Relaxed structures: Cs2LaAgI6

In Cs2LaAgI6, every Cs atom was replaced by Li, Na, K or Rb. Each began in the structure of Cs2LaAgI6, and the atoms and the lattice relaxed within its symmetry.

Cs2LaAgI6 (P-3m1), relaxed in r2SCAN (our DFT code):
{"group": "P-3m1", "cell": {"a": 8.57, "c": 7.239}, "sites": [["Ag", "1a", 0, 0, 0], ["Cs", "2d", "1/3", "2/3", 0.2456], ["I", "6i", 0.1713, 0.3425, 0.7582], ["La", "1b", 0, 0, 0.5]]}

Cs2LaAgI6 (P-3m1), relaxed in optB88-vdW (VASP):
{"group": "P-3m1", "cell": {"a": 8.46, "c": 7.109}, "sites": [["Ag", "1a", 0, 0, 0], ["Cs", "2d", "1/3", "2/3", 0.2502], ["I", "6i", 0.1746, 0.3493, 0.7586], ["La", "1b", 0, 0, 0.5]]}

Cs2LaAgI6 (P-3m1), relaxed in vdW-DF3-opt1 (Quantum ESPRESSO):
{"group": "P-3m1", "cell": {"a": 8.353, "c": 7.01}, "sites": [["Ag", "1a", 0, 0, 0], ["Cs", "2d", "1/3", "2/3", 0.2515], ["I", "6i", 0.1751, 0.3501, 0.7609], ["La", "1b", 0, 0, 0.5]]}

Cs2LaAgI6 (P-3m1), relaxed in r2SCAN+D4 (our DFT code):
{"group": "P-3m1", "cell": {"a": 8.503, "c": 7.176}, "sites": [["Ag", "1a", 0, 0, 0], ["Cs", "2d", "1/3", "2/3", 0.2482], ["I", "6i", 0.1726, 0.3451, 0.7588], ["La", "1b", 0, 0, 0.5]]}

Cs2LaAgI6 (P-3m1), relaxed in HSE06 (our DFT code):
{"group": "P-3m1", "cell": {"a": 8.616, "c": 7.326}, "sites": [["Ag", "1a", 0, 0, 0], ["Cs", "2d", "1/3", "2/3", 0.2443], ["I", "6i", 0.1695, 0.339, 0.7562], ["La", "1b", 0, 0, 0.5]]}

Li2LaAgI6 (P-3m1), unstable to distortion according to a learned potential, relaxed in PBEsol (our DFT code):
{"group": "P-3m1", "cell": {"a": 8.824, "c": 7.5}, "sites": [["Ag", "1a", 0, 0, 0], ["I", "6i", 0.1589, 0.3177, 0.763], ["La", "1b", 0, 0, 0.5], ["Li", "2d", "1/3", "2/3", 0.7331]]}

Li2LaAgI6 (P-3m1), unstable to distortion according to a learned potential, relaxed in vdW-DF3-opt1 (Quantum ESPRESSO):
{"group": "P-3m1", "cell": {"a": 8.822, "c": 7.436}, "sites": [["Ag", "1a", 0, 0, 0], ["I", "6i", 0.1608, 0.3216, 0.763], ["La", "1b", 0, 0, 0.5], ["Li", "2d", "1/3", "2/3", 0.7061]]}

Li2LaAgI6 (P-3m1), unstable to distortion according to a learned potential, relaxed in HSE06 (our DFT code):
{"group": "P-3m1", "cell": {"a": 8.88, "c": 7.804}, "sites": [["Ag", "1a", 0, 0, 0], ["I", "6i", 0.1592, 0.3184, 0.7569], ["La", "1b", 0, 0, 0.5], ["Li", "2d", "1/3", "2/3", 0.7268]]}

Na2LaAgI6 (P-3m1), unstable to distortion according to a learned potential, relaxed in PBEsol (our DFT code):
{"group": "P-3m1", "cell": {"a": 9.374, "c": 7.465}, "sites": [["Ag", "1a", 0, 0, 0], ["I", "6i", 0.1501, 0.3002, 0.7632], ["La", "1b", 0, 0, 0.5], ["Na", "2d", "1/3", "2/3", 0.7107]]}

Na2LaAgI6 (P-3m1), unstable to distortion according to a learned potential, relaxed in HSE06 (our DFT code):
{"group": "P-3m1", "cell": {"a": 9.411, "c": 7.742}, "sites": [["Ag", "1a", 0, 0, 0], ["I", "6i", 0.151, 0.302, 0.757], ["La", "1b", 0, 0, 0.5], ["Na", "2d", "1/3", "2/3", 0.6915]]}

K2LaAgI6 (P-3m1), unstable to distortion according to a learned potential, relaxed in PBEsol (our DFT code):
{"group": "P-3m1", "cell": {"a": 8.284, "c": 7.11}, "sites": [["Ag", "1a", 0, 0, 0], ["I", "6i", 0.1736, 0.3471, 0.7631], ["K", "2d", "1/3", "2/3", 0.1773], ["La", "1b", 0, 0, 0.5]]}

K2LaAgI6 (P-3m1), unstable to distortion according to a learned potential, relaxed in vdW-DF3-opt1 (Quantum ESPRESSO):
{"group": "P-3m1", "cell": {"a": 8.276, "c": 7.001}, "sites": [["Ag", "1a", 0, 0, 0], ["I", "6i", 0.176, 0.3521, 0.7623], ["K", "2d", "1/3", "2/3", 0.2031], ["La", "1b", 0, 0, 0.5]]}

K2LaAgI6 (P-3m1), unstable to distortion according to a learned potential, relaxed in HSE06 (our DFT code):
{"group": "P-3m1", "cell": {"a": 8.505, "c": 7.378}, "sites": [["Ag", "1a", 0, 0, 0], ["I", "6i", 0.1703, 0.3406, 0.7585], ["K", "2d", "1/3", "2/3", 0.1488], ["La", "1b", 0, 0, 0.5]]}

Rb2LaAgI6 (P-3m1), unstable to distortion according to a learned potential, relaxed in PBEsol (our DFT code):
{"group": "P-3m1", "cell": {"a": 8.314, "c": 7.04}, "sites": [["Ag", "1a", 0, 0, 0], ["I", "6i", 0.174, 0.348, 0.7624], ["La", "1b", 0, 0, 0.5], ["Rb", "2d", "1/3", "2/3", 0.2374]]}

Rb2LaAgI6 (P-3m1), unstable to distortion according to a learned potential, relaxed in optB88-vdW (VASP):
{"group": "P-3m1", "cell": {"a": 8.403, "c": 7.06}, "sites": [["Ag", "1a", 0, 0, 0], ["I", "6i", 0.1758, 0.3516, 0.7593], ["La", "1b", 0, 0, 0.5], ["Rb", "2d", "1/3", "2/3", 0.2455]]}

Rb2LaAgI6 (P-3m1), unstable to distortion according to a learned potential, relaxed in vdW-DF3-opt1 (Quantum ESPRESSO):
{"group": "P-3m1", "cell": {"a": 8.307, "c": 6.97}, "sites": [["Ag", "1a", 0, 0, 0], ["I", "6i", 0.176, 0.3521, 0.7616], ["La", "1b", 0, 0, 0.5], ["Rb", "2d", "1/3", "2/3", 0.2452]]}

Rb2LaAgI6 (P-3m1), unstable to distortion according to a learned potential, relaxed in r2SCAN+D4 (our DFT code):
{"group": "P-3m1", "cell": {"a": 8.429, "c": 7.147}, "sites": [["Ag", "1a", 0, 0, 0], ["I", "6i", 0.1738, 0.3475, 0.7596], ["La", "1b", 0, 0, 0.5], ["Rb", "2d", "1/3", "2/3", 0.2311]]}

Rb2LaAgI6 (P-3m1), unstable to distortion according to a learned potential, relaxed in HSE06 (our DFT code):
{"group": "P-3m1", "cell": {"a": 8.526, "c": 7.308}, "sites": [["Ag", "1a", 0, 0, 0], ["I", "6i", 0.1709, 0.3417, 0.7574], ["La", "1b", 0, 0, 0.5], ["Rb", "2d", "1/3", "2/3", 0.2179]]}

Rb2LaAgI6 (P-3m1), held on the lattice of Cs2LaAgI6, relaxed in r2SCAN (our DFT code):
{"group": "P-3m1", "cell": {"a": 8.571, "c": 7.24}, "sites": [["Ag", "1a", 0, 0, 0], ["I", "6i", 0.1712, 0.3425, 0.7589], ["La", "1b", 0, 0, 0.5], ["Rb", "2d", "1/3", "2/3", 0.2145]]}

Rb2LaAgI6 (P-3m1), held on the lattice of Cs2LaAgI6, relaxed in PBEsol (our DFT code):
{"group": "P-3m1", "cell": {"a": 8.367, "c": 7.059}, "sites": [["Ag", "1a", 0, 0, 0], ["I", "6i", 0.1731, 0.3462, 0.7622], ["La", "1b", 0, 0, 0.5], ["Rb", "2d", "1/3", "2/3", 0.2265]]}

Rb2LaAgI6 (P-3m1), held on the lattice of Cs2LaAgI6, relaxed in vdW-DF3-opt1 (Quantum ESPRESSO):
{"group": "P-3m1", "cell": {"a": 8.352, "c": 7.011}, "sites": [["Ag", "1a", 0, 0, 0], ["I", "6i", 0.1752, 0.3504, 0.7612], ["La", "1b", 0, 0, 0.5], ["Rb", "2d", "1/3", "2/3", 0.2426]]}

Rb2LaAgI6 (P-3m1), held on the lattice of Cs2LaAgI6, relaxed in HSE06 (our DFT code):
{"group": "P-3m1", "cell": {"a": 8.618, "c": 7.327}, "sites": [["Ag", "1a", 0, 0, 0], ["I", "6i", 0.1694, 0.3387, 0.7573], ["La", "1b", 0, 0, 0.5], ["Rb", "2d", "1/3", "2/3", 0.1987]]}
